HfTiN2Cl2 (Pmm2)

The starting structure is that of TiNCl (Pmmn), with 1/2 of the Ti replaced by Hf in one ordered arrangement.

PBE+D3(BJ): plane-wave DFT (VASP), gave the structure
GLLB-SC: DFT with a model potential (GPAW), at the PBE+D3(BJ) geometry

Computing times, on virtual CPUs of a shared server
Method | k-points | One run
PBE+D3(BJ) (VASP) | 8×7×3 | not given
GLLB-SC (GPAW) | 8×7×3 | 2.4 min on 2 CPUs
One run is the wall time to compute the 6-atom cell from scratch, at fixed geometry with those k-points, plus any analysis of its bands, orbitals and charges, which differs between methods.

data_HfTiN2Cl2
_symmetry_space_group_name_H-M 'Pmm2'
_symmetry_Int_Tables_number 25
_cell_length_a 3.37
_cell_length_b 4.03
_cell_length_c 7.882
_cell_angle_alpha 90
_cell_angle_beta 90
_cell_angle_gamma 90
loop_
_atom_site_label
_atom_site_fract_x
_atom_site_fract_y
_atom_site_fract_z
N1 0 0 0.037
N2 0.5 0.5 0.9453
Cl1 0.5 0.5 0.3498
Cl2 0 0 0.6658
Ti1 0.5 0 0.8964
Hf1 0 0.5 0.1058

Hf has 2 Cl at 2.56 and 4 N at 2.09 to 2.11 Å; Ti has 2 Cl at 2.48 and 4 N at 2.02 to 2.05 Å.

Property | PBE+D3(BJ) | GLLB-SC
Band gap (eV) | 0.97 | 2.12
Formation energy (eV/atom) | −1.762 | n/a
Volume per atom (Å³) | 17.84 | n/a
Bulk modulus (GPa) | 46 | n/a
Shear modulus (GPa) | 34 | n/a
Highest TO phonon at Γ (cm⁻¹) | 702 | n/a

In PBE+D3(BJ) the gap is direct; the valence edge is mainly N p; the conduction edge is mainly Ti d.

At 0 K, PBE+D3(BJ) finds no imaginary vibration at the zone centre.